Relaxed structures: SnPtS2Te2

One point defect at a time was put into SnPtS2Te2: Sn-on-Te antisite (site 1 of 3); Pt vacancy. The perfect cell has 24 atoms. Its lattice was held, and the atoms relaxed.

A neutral Sn-on-Te antisite (site 1 of 3) in SnPtS2Te2 (Cm), 24-atom cell, relaxed in PBEsol (VASP):
24
Lattice="0 7.5705 0 -4.4737 0 6.3389 8.6427 0 6.1234" pbc="T T T"
S 3.37 1.824 2.403
S 3.37 5.746 2.403
S -0.207 0 2.621
S -0.247 3.785 2.608
Sn 2.09 0 3.695
Pt -1.153 1.922 3.885
Pt -1.153 5.649 3.885
Te 4.283 3.785 5.176
Te -2.279 0 5.29
Te -2.172 3.785 5.422
Te 0.973 2.142 5.497
Te 0.973 5.428 5.497
Sn 4.654 0 5.586
Sn 6.468 3.785 7.062
Sn -0.124 0 7.211
S 2.003 3.785 8.532
S 5.515 1.93 8.57
S 5.515 5.64 8.57
S 1.765 0 8.874
Sn 4.128 3.785 9.74
Pt 0.874 1.86 10.077
Pt 0.874 5.711 10.077
Te 3.016 1.697 11.601
Te 3.016 5.874 11.601

A neutral Pt vacancy in SnPtS2Te2 (Cm), 24-atom cell, spin-polarized, relaxed in PBEsol (VASP):
23
Lattice="0 7.5705 0 -4.4737 0 6.3389 8.6427 0 6.1234" pbc="T T T"
S -0.208 3.849 2.635
S -0.187 0.07 2.698
Sn 2.223 7.538 3.68
Pt -1.111 5.7 3.936
Pt -1.093 1.956 3.965
Te 4.291 3.735 5.33
Te -2.163 0.053 5.402
Te 7.599 1.749 5.426
Te 1.101 2.075 5.444
Te 1.075 5.509 5.449
Te 4.532 0.082 5.533
Te -2.044 3.86 5.554
Sn 6.409 3.638 7.247
Sn 0.022 7.525 7.3
S -1.352 5.798 8.495
S -0.957 1.823 8.749
S 2.112 3.492 8.66
S 5.558 5.624 8.651
S 2.101 0.252 8.753
S 5.505 1.884 8.766
Sn 4.234 3.753 9.981
Pt 1.033 1.897 10.145
Te 1.495 5.712 10.317
